Computed properties of Li2HfWO6 (R3)

Li2HfWO6 was modelled from Li2TiWO6 (R3; itself made from LiNbO3 by substitution) by replacing Ti by Hf.

Method
Quantum ESPRESSO relaxed the cell in PBE, with PseudoDojo 0.4.1 norm-conserving PBE pseudopotentials, cutoffs of 80 Ry for the orbitals and 320 Ry for the density, and Gaussian smearing of 0.02 eV. That geometry also served for G0W0@PBEsol (VASP). A copy was also relaxed with the machine-learned potential PET-OMat-S.

Computing times, on virtual CPUs of a shared server
Method | k-points | One run
PBE (Quantum ESPRESSO) | 6×6×6 | 2 min on 4 CPUs
mBJ (VASP) | 6×6×6 | not given
HSEsol (VASP) | 3×3×3 | not given
G0W0@PBEsol (VASP) | 3×3×3 | not given
PET-OMat-S | n/a | under 1 s on 1 CPU
One run is the wall time to compute the 10-atom cell from scratch, at fixed geometry with those k-points, plus any analysis of its bands, orbitals and charges, which differs between methods.

The G0W0@PBEsol k-mesh misses a band edge, which was reached by a step of 0.10 eV along the PBE bands. Spin-orbit coupling is left out of the properties listed below, though the crystal holds W. In PBE, the valence edge lies off the points of symmetry and was only roughly located, which at times puts the hole mass 10% or more off.

Structure
The crystal is trigonal (R3). Its primitive cell in extended XYZ format, in Å:
10
Lattice="-4.643 -1.5009 2.5996 -4.643 3.0017 0 -4.643 -1.5009 -2.5996" pbc="T T T"
Li -10.108 0 0
Li -3.021 0 0
O -8.408 0.215 -1.642
O -8.408 1.314 1.008
O -8.408 -1.53 0.635
O -6.01 -1.384 -1.068
O -6.01 -0.233 1.733
O -6.01 1.617 -0.665
Hf -7 0 0
W -0.086 0 0

Stability
At 0 K, PET-OMat-S finds no imaginary vibration in a supercell of 80 atoms.

Properties
Property | Method and value
Band gap (eV) | PBE gives 3.19, G0W0@PBEsol gives 4.74
Formation energy (eV/atom) | PBE gives −2.582
Volume per atom (Å³) | PBE gives 10.87, PET-OMat-S gives 10.98
Bulk modulus (GPa) | PET-OMat-S gives 130
Harmonic-mean hole mass (m_e) | PBE gives 2.20

In PBE the gap is indirect; the valence edge is mainly O p; the conduction edge is mainly W d. mBJ in the program VASP disagrees on the harmonic-mean hole mass, giving 2.86 m_e.